Computed properties of BaZnCuSi (R3m)

This crystal was derived from BaPdCuSi (R3m) by replacing Pd by Zn.

Structure relaxed by r2SCAN in our DFT code. Relaxed separately: PBEsol (our DFT code).

Computing times, on virtual CPUs of a shared AMD EPYC server
Method | k-points | One run
r2SCAN (our DFT code) | 10×10×10 | 65 s on 1 CPU
PBEsol (our DFT code) | 10×10×10 | 47 s on 1 CPU
MS-B86bl (VASP) | 10×10×10 | not given
r2SCAN+SOC (our DFT code) | 10×10×10 | 2.3 min on 1 CPU
HSE06 (our DFT code) | 8×8×8 | 63 s on 4 CPUs
HISS+SOC (our DFT code) | 8×8×8 | 2.9 min on 12 CPUs
One run is the wall time to compute the 4-atom cell from scratch, at fixed geometry with those k-points, plus any analysis of its bands, orbitals and charges, which differs between methods.

The plasma energy is the unscreened one, from the bands' slopes on the Fermi surface, which was sampled on a fine grid of its own, and not on the k-mesh. It is not the plasmon's energy, which is shifted by transitions between bands. Among metals that have been measured, Drude fits to optical data mostly come within 10% of such values for simple and noble metals. They are up to about 40% lower for transition metals and their compounds, and lower still for strongly correlated ones. The mean over directions is a root mean square, and can be far from the value in any one direction: here the values in the basal plane and along c differ by a factor of up to 1.8. The resistivity is only the part that phonons cause in a perfect, ordered crystal, by the Boltzmann equation with harmonic phonons and no thermal expansion. In tests, half of 74 compounds measured 1.1 to 2 times r2SCAN's value, or 1.2 to 2.1 times PBEsol's, in part from their defects. A quarter measured more, carbides often several times as much, and a few about a third less than was computed. The mean over directions is the inverse of the mean conductivity, and is near a polycrystal's value.

The crystal is trigonal (R3m). Its primitive cell in extended XYZ format, in Å:
4
Lattice="2.0901 3.6201 0 -2.0901 3.6201 0 0 -2.4134 5.8812" pbc="T T T"
Si 0 2.413 3.223
Cu 0 0 3.229
Zn 0 4.827 2.339
Ba 0 4.827 5.807

Formation energy (eV/atom): r2SCAN gives −0.255, PBEsol gives −0.246
Volume per atom (Å³): r2SCAN gives 22.25, PBEsol gives 21.54
Resistivity from phonons at 300 K (mean over directions), in μΩ cm: r2SCAN gives 58.2, PBEsol gives 52.0
Drude plasma energy (mean over directions), in eV: r2SCAN gives 4.25, PBEsol gives 4.34

It has no band gap in r2SCAN. It has none in HSE06 or HISS+SOC either. Local-orbital vdW-DF in the program SIESTA disagrees on the volume per atom, giving 23.97 Å³.

At 0 K, r2SCAN finds no imaginary vibration in a supercell of 256 atoms.